Relaxed structures: Pt2GeSi

Films of Pt2GeSi were cut with (010) or (100) faces. Each has the bulk's composition, and bare surfaces. Indices refer to the conventional cell of the ordered crystal (Pmc21). The in-plane lattice was held at the bulk's, and all atoms relaxed.

Pt2GeSi (Pmc21), relaxed in r2SCAN+SOC:
{"group": "Pmc2_1", "cell": {"a": 3.652, "b": 12.079, "c": 5.702}, "sites": [["Ge", "2a", 0, 0.3313, 0.3148], ["Ge", "2b", 0.5, 0.0842, 0.1843], ["Pt", "2a", 0, 0.03, 0.5119], ["Pt", "2a", 0, 0.4742, 0.0019], ["Pt", "2b", 0.5, 0.2215, 0.5059], ["Pt", "2b", 0.5, 0.2792, 0.9841], ["Si", "2a", 0, 0.1677, 0.8166], ["Si", "2b", 0.5, 0.4184, 0.6805]]}

The (010) surface of Pt2GeSi (Pmc21), 12.0 Å film, relaxed in r2SCAN:
16
Lattice="5.7065 0 0 0 3.6489 0 0 0 24.2897" pbc="T T F"
Pt 2.793 0 6.791
Ge 1.079 1.824 6.911
Si 4.795 0 7.981
Pt 2.857 1.824 8.888
Pt 5.615 1.824 9.405
Ge 1.776 0 10.118
Si 3.915 1.824 11.138
Pt 5.702 0 11.825
Pt 2.849 0 12.465
Si 1.062 1.824 13.152
Ge 4.629 0 14.172
Pt 2.762 1.824 14.885
Pt 0.004 1.824 15.402
Si 1.942 0 16.309
Ge 3.932 1.824 17.379
Pt 5.646 0 17.499

The (010) surface of Pt2GeSi (Pmc21), 12.0 Å film, relaxed in PBEsol:
16
Lattice="5.6717 0 0 0 3.6452 0 0 0 24.2897" pbc="T T F"
Pt 2.745 0 6.826
Ge 1.042 1.823 6.942
Si 4.748 0 8.035
Pt 2.88 1.823 8.889
Pt 5.619 1.823 9.445
Ge 1.778 0 10.115
Si 3.891 1.823 11.156
Pt 5.654 0 11.816
Pt 2.818 0 12.474
Si 1.055 1.823 13.133
Ge 4.614 0 14.175
Pt 2.784 1.823 14.845
Pt 0.045 1.823 15.4
Si 1.912 0 16.255
Ge 3.878 1.823 17.348
Pt 5.581 0 17.464

The (100) surface of Pt2GeSi (Pmc21), 9.1 Å film, relaxed in r2SCAN:
40
Lattice="12.108 0 0 0 5.7065 0 0 0 20.2901" pbc="T T F"
Ge 1.051 1.03 6.327
Ge 11.057 3.884 6.327
Pt 3.315 0.017 6.741
Pt 9.416 0.077 6.709
Si 7.26 1.064 6.656
Pt 2.692 2.93 6.709
Pt 8.793 2.87 6.741
Si 4.848 3.917 6.656
Pt 5.806 0.015 8.296
Pt 11.805 0.012 8.293
Si 10.161 1.785 8.297
Pt 0.303 2.865 8.293
Pt 6.302 2.868 8.296
Si 1.947 4.638 8.297
Ge 4.003 1.741 8.356
Ge 8.105 4.594 8.356
Pt 9.446 0.028 10.145
Ge 1.001 1.045 10.145
Si 7.058 1.029 10.145
Pt 8.748 2.743 10.145
Pt 2.662 2.881 10.145
Si 5.05 3.882 10.145
Ge 11.107 3.898 10.145
Pt 3.36 5.596 10.145
Ge 4.003 1.741 11.934
Ge 8.105 4.594 11.934
Pt 5.806 0.015 11.994
Pt 11.805 0.012 11.997
Si 10.161 1.785 11.993
Pt 0.303 2.865 11.997
Pt 6.302 2.868 11.994
Si 1.947 4.638 11.993
Pt 3.315 0.017 13.549
Pt 8.793 2.87 13.549
Pt 9.416 0.077 13.581
Si 7.26 1.064 13.634
Pt 2.692 2.93 13.581
Si 4.848 3.917 13.634
Ge 1.051 1.03 13.963
Ge 11.057 3.884 13.963

The (100) surface of Pt2GeSi (Pmc21), 9.1 Å film, relaxed in PBEsol:
40
Lattice="12.0303 0 0 0 5.6717 0 0 0 20.2901" pbc="T T F"
Ge 1.003 1.006 6.32
Ge 11.028 3.842 6.32
Pt 3.28 0.029 6.731
Pt 9.379 0.079 6.698
Si 7.216 1.053 6.66
Pt 2.651 2.915 6.698
Pt 8.751 2.864 6.731
Si 4.815 3.889 6.66
Si 10.089 1.78 8.313
Pt 0.311 2.828 8.306
Pt 6.284 2.83 8.292
Si 1.941 4.616 8.313
Pt 5.747 5.666 8.292
Pt 11.72 5.664 8.306
Ge 3.967 1.743 8.36
Ge 8.063 4.579 8.36
Pt 9.394 0.056 10.145
Ge 0.995 1.035 10.145
Si 6.989 1.031 10.145
Pt 8.672 2.752 10.145
Pt 2.636 2.892 10.145
Si 5.041 3.866 10.145
Ge 11.035 3.871 10.145
Pt 3.359 5.588 10.145
Ge 3.967 1.743 11.93
Ge 8.063 4.579 11.93
Si 10.089 1.78 11.977
Pt 0.311 2.828 11.984
Pt 6.284 2.83 11.999
Si 1.941 4.616 11.977
Pt 5.747 5.666 11.999
Pt 11.72 5.664 11.984
Pt 3.28 0.029 13.559
Pt 9.379 0.079 13.592
Si 7.216 1.053 13.63
Pt 2.651 2.915 13.592
Pt 8.751 2.864 13.559
Si 4.815 3.889 13.63
Ge 1.003 1.006 13.97
Ge 11.028 3.842 13.97

The (100) surface of Pt2GeSi (Pmc21), 9.1 Å film, relaxed in r2SCAN+SOC:
40
Lattice="12.0798 0 0 0 5.7025 0 0 0 20.2901" pbc="T T F"
Ge 1.047 1.031 6.319
Ge 11.033 3.882 6.319
Pt 3.308 0.018 6.737
Pt 9.394 0.079 6.705
Si 7.243 1.063 6.654
Pt 2.686 2.93 6.705
Pt 8.772 2.869 6.737
Si 4.837 3.914 6.654
Pt 5.791 0.012 8.294
Pt 11.777 0.012 8.287
Si 10.136 1.788 8.296
Pt 0.303 2.863 8.287
Pt 6.288 2.863 8.294
Si 1.943 4.639 8.296
Ge 3.99 1.74 8.357
Ge 8.09 4.591 8.357
Pt 9.428 0.026 10.145
Ge 0.991 1.043 10.145
Si 7.039 1.025 10.145
Pt 8.726 2.738 10.145
Pt 2.652 2.877 10.145
Si 5.041 3.876 10.145
Ge 11.088 3.894 10.145
Pt 3.354 5.589 10.145
Ge 3.99 1.74 11.934
Ge 8.09 4.591 11.934
Pt 5.791 0.012 11.996
Pt 11.777 0.012 12.003
Si 10.136 1.788 11.994
Pt 0.303 2.863 12.003
Pt 6.288 2.863 11.996
Si 1.943 4.639 11.994
Pt 3.308 0.018 13.554
Pt 9.394 0.079 13.585
Si 7.243 1.063 13.636
Pt 2.686 2.93 13.585
Pt 8.772 2.869 13.554
Si 4.837 3.914 13.636
Ge 1.047 1.031 13.971
Ge 11.033 3.882 13.971
